Relaxed structures: GaBP2

Biaxial strain was applied to GaBP2 in the (0001) plane. Positive strain is tensile. The atoms and the rest of the lattice relaxed, so that the only stress is the imposed one.

GaBP2 (P3m1), relaxed in PBEsol+D3 (GPAW):
{"group": "P3m1", "cell": {"a": 3.487, "c": 5.94}, "sites": [["B", "1a", 0, 0, 0.0037], ["Ga", "1b", "1/3", "2/3", 0.5085], ["P", "1a", 0, 0, 0.3348], ["P", "1b", "1/3", "2/3", 0.903]]}

GaBP2 (P3m1), relaxed in MS2 (GPAW):
{"group": "P3m1", "cell": {"a": 3.513, "c": 5.962}, "sites": [["B", "1a", 0, 0, 0.0048], ["Ga", "1b", "1/3", "2/3", 0.5065], ["P", "1a", 0, 0, 0.3362], ["P", "1b", "1/3", "2/3", 0.9025]]}

GaBP2 (P3m1), relaxed in PBE (CP2K):
{"group": "P3m1", "cell": {"a": 3.532, "c": 5.969}, "sites": [["B", "1a", 0, 0, 0.0053], ["Ga", "1b", "1/3", "2/3", 0.5053], ["P", "1a", 0, 0, 0.3378], ["P", "1b", "1/3", "2/3", 0.9016]]}

GaBP2 (P3m1), +1% biaxial strain in the (0001) plane, relaxed in PBEsol+D3 (GPAW):
{"group": "P3m1", "cell": {"a": 3.522, "c": 5.924}, "sites": [["B", "1a", 0, 0, 0.0038], ["Ga", "1b", "1/3", "2/3", 0.5069], ["P", "1a", 0, 0, 0.3363], ["P", "1b", "1/3", "2/3", 0.903]]}

GaBP2 (P3m1), +1% biaxial strain in the (0001) plane, relaxed in MS2 (GPAW):
{"group": "P3m1", "cell": {"a": 3.549, "c": 5.945}, "sites": [["B", "1a", 0, 0, 0.0051], ["Ga", "1b", "1/3", "2/3", 0.505], ["P", "1a", 0, 0, 0.3375], ["P", "1b", "1/3", "2/3", 0.9024]]}

GaBP2 (P3m1), +1% biaxial strain in the (0001) plane, relaxed in PBE (CP2K):
{"group": "P3m1", "cell": {"a": 3.567, "c": 5.955}, "sites": [["B", "1a", 0, 0, 0.0054], ["Ga", "1b", "1/3", "2/3", 0.5042], ["P", "1a", 0, 0, 0.339], ["P", "1b", "1/3", "2/3", 0.9014]]}

GaBP2 (P3m1), +2% biaxial strain in the (0001) plane, relaxed in PBEsol+D3 (GPAW):
{"group": "P3m1", "cell": {"a": 3.557, "c": 5.908}, "sites": [["B", "1a", 0, 0, 0.0041], ["Ga", "1b", "1/3", "2/3", 0.5054], ["P", "1a", 0, 0, 0.3377], ["P", "1b", "1/3", "2/3", 0.9029]]}

GaBP2 (P3m1), +2% biaxial strain in the (0001) plane, relaxed in MS2 (GPAW):
{"group": "P3m1", "cell": {"a": 3.584, "c": 5.929}, "sites": [["B", "1a", 0, 0, 0.0054], ["Ga", "1b", "1/3", "2/3", 0.5034], ["P", "1a", 0, 0, 0.3388], ["P", "1b", "1/3", "2/3", 0.9023]]}

GaBP2 (P3m1), +2% biaxial strain in the (0001) plane, relaxed in PBE (CP2K):
{"group": "P3m1", "cell": {"a": 3.603, "c": 5.941}, "sites": [["B", "1a", 0, 0, 0.0055], ["Ga", "1b", "1/3", "2/3", 0.503], ["P", "1a", 0, 0, 0.3402], ["P", "1b", "1/3", "2/3", 0.9013]]}

GaBP2 (P3m1), +3% biaxial strain in the (0001) plane, relaxed in PBEsol (Quantum ESPRESSO):
{"group": "P3m1", "cell": {"a": 3.591, "c": 5.862}, "sites": [["B", "1a", 0, 0, 0.0045], ["Ga", "1b", "1/3", "2/3", 0.5022], ["P", "1a", 0, 0, 0.3418], ["P", "1b", "1/3", "2/3", 0.9015]]}

GaBP2 (P3m1), +3% biaxial strain in the (0001) plane, relaxed in PBEsol+D3 (GPAW):
{"group": "P3m1", "cell": {"a": 3.592, "c": 5.892}, "sites": [["B", "1a", 0, 0, 0.0043], ["Ga", "1b", "1/3", "2/3", 0.5038], ["P", "1a", 0, 0, 0.3391], ["P", "1b", "1/3", "2/3", 0.9027]]}

GaBP2 (P3m1), +3% biaxial strain in the (0001) plane, relaxed in MS2 (GPAW):
{"group": "P3m1", "cell": {"a": 3.619, "c": 5.913}, "sites": [["B", "1a", 0, 0, 0.0057], ["Ga", "1b", "1/3", "2/3", 0.5019], ["P", "1a", 0, 0, 0.3401], ["P", "1b", "1/3", "2/3", 0.9022]]}

GaBP2 (P3m1), +3% biaxial strain in the (0001) plane, relaxed in PBE (CP2K):
{"group": "P3m1", "cell": {"a": 3.638, "c": 5.927}, "sites": [["B", "1a", 0, 0, 0.0059], ["Ga", "1b", "1/3", "2/3", 0.5015], ["P", "1a", 0, 0, 0.3414], ["P", "1b", "1/3", "2/3", 0.9013]]}

GaBP2 (P3m1), +3% biaxial strain in the (0001) plane, other dimensions held, relaxed in PBEsol (Quantum ESPRESSO):
{"group": "P3m1", "cell": {"a": 3.591, "c": 5.907}, "sites": [["B", "1a", 0, 0, 0.0051], ["Ga", "1b", "1/3", "2/3", 0.5024], ["P", "1a", 0, 0, 0.3412], ["P", "1b", "1/3", "2/3", 0.9013]]}

GaBP2 (P3m1), +3% biaxial strain in the (0001) plane, other dimensions held, relaxed in PBEsol+D3 (GPAW):
{"group": "P3m1", "cell": {"a": 3.592, "c": 5.94}, "sites": [["B", "1a", 0, 0, 0.005], ["Ga", "1b", "1/3", "2/3", 0.504], ["P", "1a", 0, 0, 0.3386], ["P", "1b", "1/3", "2/3", 0.9024]]}

GaBP2 (P3m1), +3% biaxial strain in the (0001) plane, other dimensions held, relaxed in MS2 (GPAW):
{"group": "P3m1", "cell": {"a": 3.619, "c": 5.962}, "sites": [["B", "1a", 0, 0, 0.0063], ["Ga", "1b", "1/3", "2/3", 0.5021], ["P", "1a", 0, 0, 0.3396], ["P", "1b", "1/3", "2/3", 0.902]]}

GaBP2 (P3m1), +3% biaxial strain in the (0001) plane, other dimensions held, relaxed in PBE (CP2K):
{"group": "P3m1", "cell": {"a": 3.638, "c": 5.969}, "sites": [["B", "1a", 0, 0, 0.0063], ["Ga", "1b", "1/3", "2/3", 0.5018], ["P", "1a", 0, 0, 0.3408], ["P", "1b", "1/3", "2/3", 0.9011]]}
